Relaxed structures: LiInTi2O6

In LiInTi2O6, every Ti atom was replaced by Sn or Hf. Each began in the structure of LiInTi2O6, and the atoms and the lattice relaxed within its symmetry.

LiInSn2O6 (R3), held on the lattice of LiInTi2O6, relaxed in PBEsol (VASP):
{"group": "R3", "cell": {"a": 5.109, "c": 14.266}, "sites": [["In", "3a", 0, 0, 0.6431], ["Li", "3a", 0, 0, 0.358], ["O", "9b", 0.0301, 0.357, 0.4187], ["O", "9b", 0.0476, 0.6842, 0.9156], ["Sn", "3a", 0, 0, 0.1464], ["Sn", "3a", 0, 0, 0.8494]]}
